Relaxed structures: Mg2NiCd2Zn

A uniaxial stress strained Mg2NiCd2Zn along [100]. Positive strain is tensile. Indices refer to the conventional cell of the ordered crystal (F222). The atoms and the rest of the lattice relaxed, so that the only stress is the imposed one.

Mg2NiCd2Zn (F222), relaxed in PBEsol (VASP):
{"group": "F222", "cell": {"a": 5.324, "b": 8.608, "c": 18.339}, "sites": [["Cd", "8f", 0, 0.1829, 0], ["Cd", "8h", 0.25, 0.25, 0.1723], ["Mg", "8g", 0, 0, 0.4136], ["Mg", "8i", 0.25, 0.0885, 0.75], ["Ni", "8h", 0.25, 0.25, 0.6235], ["Zn", "8g", 0, 0, 0.1243]]}

Mg2NiCd2Zn (F222), relaxed in vdW-DF2 (SIESTA):
{"group": "F222", "cell": {"a": 5.57, "b": 8.836, "c": 18.783}, "sites": [["Cd", "8f", 0, 0.1881, 0.5], ["Cd", "8h", 0.25, 0.25, 0.6727], ["Mg", "8g", 0, 0, 0.0899], ["Mg", "8i", 0.25, 0.0881, 0.25], ["Ni", "8h", 0.25, 0.25, 0.1248], ["Zn", "8g", 0, 0, 0.3754]]}

Mg2NiCd2Zn (F222), -1% uniaxial strain along [100], relaxed in r2SCAN (VASP):
{"group": "F222", "cell": {"a": 5.296, "b": 8.705, "c": 18.449}, "sites": [["Cd", "8f", 0, 0.1815, 0.5], ["Cd", "8h", 0.25, 0.25, 0.6722], ["Mg", "8g", 0, 0, 0.087], ["Mg", "8i", 0.25, 0.0899, 0.25], ["Ni", "8h", 0.25, 0.25, 0.1236], ["Zn", "8g", 0, 0, 0.3751]]}

Mg2NiCd2Zn (F222), -1% uniaxial strain along [100], relaxed in PBEsol (VASP):
{"group": "F222", "cell": {"a": 5.271, "b": 8.648, "c": 18.375}, "sites": [["Cd", "8f", 0, 0.1813, 0], ["Cd", "8h", 0.25, 0.25, 0.1722], ["Mg", "8g", 0, 0, 0.414], ["Mg", "8i", 0.25, 0.0894, 0.75], ["Ni", "8h", 0.25, 0.25, 0.6235], ["Zn", "8g", 0, 0, 0.1246]]}

Mg2NiCd2Zn (F222), -1% uniaxial strain along [100], relaxed in vdW-DF2 (SIESTA):
{"group": "F222", "cell": {"a": 5.515, "b": 8.877, "c": 18.818}, "sites": [["Cd", "8g", 0, 0, 0.0774], ["Cd", "8i", 0.25, 0.0631, 0.75], ["Mg", "8f", 0, 0.1612, 0.5], ["Mg", "8h", 0.25, 0.25, 0.1607], ["Ni", "8g", 0, 0, 0.3749], ["Zn", "8h", 0.25, 0.25, 0.625]]}

Mg2NiCd2Zn (F222), +1% uniaxial strain along [100], relaxed in r2SCAN (VASP):
{"group": "F222", "cell": {"a": 5.403, "b": 8.623, "c": 18.385}, "sites": [["Cd", "8g", 0, 0, 0.0777], ["Cd", "8i", 0.25, 0.0653, 0.75], ["Mg", "8f", 0, 0.1617, 0.5], ["Mg", "8h", 0.25, 0.25, 0.1622], ["Ni", "8g", 0, 0, 0.3735], ["Zn", "8h", 0.25, 0.25, 0.6255]]}

Mg2NiCd2Zn (F222), +1% uniaxial strain along [100], relaxed in PBEsol (VASP):
{"group": "F222", "cell": {"a": 5.377, "b": 8.568, "c": 18.308}, "sites": [["Cd", "8g", 0, 0, 0.0777], ["Cd", "8i", 0.25, 0.0656, 0.75], ["Mg", "8f", 0, 0.1622, 0.5], ["Mg", "8h", 0.25, 0.25, 0.1632], ["Ni", "8g", 0, 0, 0.3734], ["Zn", "8h", 0.25, 0.25, 0.6259]]}

Mg2NiCd2Zn (F222), +1% uniaxial strain along [100], relaxed in vdW-DF2 (SIESTA):
{"group": "F222", "cell": {"a": 5.626, "b": 8.804, "c": 18.753}, "sites": [["Cd", "8f", 0, 0.1899, 0.5], ["Cd", "8h", 0.25, 0.25, 0.6726], ["Mg", "8g", 0, 0, 0.0902], ["Mg", "8i", 0.25, 0.0876, 0.25], ["Ni", "8h", 0.25, 0.25, 0.1248], ["Zn", "8g", 0, 0, 0.3755]]}

Mg2NiCd2Zn (F222), +2% uniaxial strain along [100], relaxed in r2SCAN (VASP):
{"group": "F222", "cell": {"a": 5.457, "b": 8.586, "c": 18.357}, "sites": [["Cd", "8g", 0, 0, 0.0776], ["Cd", "8i", 0.25, 0.0639, 0.75], ["Mg", "8f", 0, 0.1624, 0.5], ["Mg", "8h", 0.25, 0.25, 0.1618], ["Ni", "8g", 0, 0, 0.3734], ["Zn", "8h", 0.25, 0.25, 0.6257]]}

Mg2NiCd2Zn (F222), +2% uniaxial strain along [100], relaxed in PBEsol (VASP):
{"group": "F222", "cell": {"a": 5.43, "b": 8.535, "c": 18.279}, "sites": [["Cd", "8f", 0, 0.1858, 0], ["Cd", "8h", 0.25, 0.25, 0.1723], ["Mg", "8g", 0, 0, 0.4128], ["Mg", "8i", 0.25, 0.0871, 0.75], ["Ni", "8h", 0.25, 0.25, 0.6233], ["Zn", "8g", 0, 0, 0.1238]]}

Mg2NiCd2Zn (F222), +2% uniaxial strain along [100], relaxed in vdW-DF2 (SIESTA):
{"group": "F222", "cell": {"a": 5.682, "b": 8.771, "c": 18.723}, "sites": [["Cd", "8f", 0, 0.1915, 0], ["Cd", "8h", 0.25, 0.25, 0.1726], ["Mg", "8g", 0, 0, 0.4097], ["Mg", "8i", 0.25, 0.0871, 0.75], ["Ni", "8h", 0.25, 0.25, 0.6246], ["Zn", "8g", 0, 0, 0.1242]]}

Mg2NiCd2Zn (F222), +2% uniaxial strain along [100], other dimensions held, relaxed in r2SCAN (VASP):
{"group": "F222", "cell": {"a": 5.457, "b": 8.665, "c": 18.413}, "sites": [["Cd", "8f", 0, 0.1859, 0.5], ["Cd", "8h", 0.25, 0.25, 0.6721], ["Mg", "8g", 0, 0, 0.0886], ["Mg", "8i", 0.25, 0.0884, 0.25], ["Ni", "8h", 0.25, 0.25, 0.1233], ["Zn", "8g", 0, 0, 0.3756]]}

Mg2NiCd2Zn (F222), +2% uniaxial strain along [100], other dimensions held, relaxed in PBEsol (VASP):
{"group": "F222", "cell": {"a": 5.43, "b": 8.608, "c": 18.339}, "sites": [["Cd", "8g", 0, 0, 0.0779], ["Cd", "8i", 0.25, 0.0644, 0.75], ["Mg", "8f", 0, 0.1621, 0.5], ["Mg", "8h", 0.25, 0.25, 0.1625], ["Ni", "8g", 0, 0, 0.3732], ["Zn", "8h", 0.25, 0.25, 0.6261]]}

Mg2NiCd2Zn (F222), +2% uniaxial strain along [100], other dimensions held, relaxed in vdW-DF2 (SIESTA):
{"group": "F222", "cell": {"a": 5.682, "b": 8.835, "c": 18.782}, "sites": [["Cd", "8f", 0, 0.1913, 0], ["Cd", "8h", 0.25, 0.25, 0.1724], ["Mg", "8g", 0, 0, 0.4093], ["Mg", "8i", 0.25, 0.0876, 0.75], ["Ni", "8h", 0.25, 0.25, 0.6246], ["Zn", "8g", 0, 0, 0.1244]]}
